Relaxed structures: PtSe2

One point defect at a time was put into PtSe2: Se-on-Pt antisite; Se interstitial; H interstitial. The perfect cell has 27 atoms. Its lattice was held, and the atoms relaxed.

A neutral Se-on-Pt antisite in PtSe2 (P-3m1), 27-atom cell, relaxed in PBE+D3(BJ) (VASP):
{"group": "R-3m", "cell": {"a": 11.315, "c": 14.457}, "sites": [["Pt", "6c", 0, 0, 0.3331], ["Pt", "18f", 0, 0.3346, 0], ["Se", "3a", 0, 0, 0], ["Se", "18h", 0.0995, 0.5498, 0.5727], ["Se", "18h", 0.1105, 0.2209, 0.5772], ["Se", "18h", 0.1108, 0.5554, 0.9111]]}

A neutral Se interstitial in PtSe2 (P-3m1), 27-atom cell, relaxed in PBE+D3(BJ) (VASP):
{"group": "R3m", "cell": {"a": 11.315, "c": 14.457}, "sites": [["Pt", "3a", 0, 0, 0.1953], ["Pt", "3a", 0, 0, 0.6708], ["Pt", "3a", 0, 0, 0.9998], ["Pt", "18c", 0.0001, 0.3329, 0.671], ["Se", "3a", 0, 0, 0.365], ["Se", "9b", 0.0836, 0.5418, 0.9067], ["Se", "9b", 0.1102, 0.5551, 0.249], ["Se", "9b", 0.1103, 0.5552, 0.5797], ["Se", "9b", 0.2133, 0.4266, 0.1044], ["Se", "9b", 0.2196, 0.4391, 0.7579], ["Se", "9b", 0.2205, 0.1102, 0.7612]]}

A neutral H interstitial in PtSe2 (P-3m1), 27-atom cell, relaxed in PBE+D3(BJ) (VASP):
28
Lattice="0 6.5329 4.819 -5.6576 3.2664 -4.819 -5.6576 -3.2664 4.819" pbc="T T T"
Se -9.401 1.107 -1.353
Se -7.543 4.356 -1.351
Se -5.591 1.143 -1.342
Se -1.837 1.117 -1.332
Se -3.768 4.389 -1.274
Se -5.626 7.608 -1.274
Pt -5.658 3.265 -0.019
Se -7.548 2.161 1.231
Se -3.73 2.199 1.244
H -4.525 6.098 1.249
Se -5.978 5.259 1.448
Se -7.447 4.411 3.434
Se -5.628 1.104 3.466
Se -3.692 4.386 3.477
Pt -9.316 3.332 4.744
Pt -5.592 3.299 4.732
Pt -7.482 6.573 4.732
Pt -7.507 0.026 4.771
Pt -3.759 0.007 4.763
Pt -1.887 3.267 4.8
Pt -3.718 6.564 4.763
Se -7.463 2.223 6.018
Se -3.789 2.182 6.05
Se -9.35 5.491 6.018
Se -5.599 5.478 6.039
Se -5.631 -1.073 6.054
Se -1.846 5.469 6.063
Pt -5.617 3.285 9.59
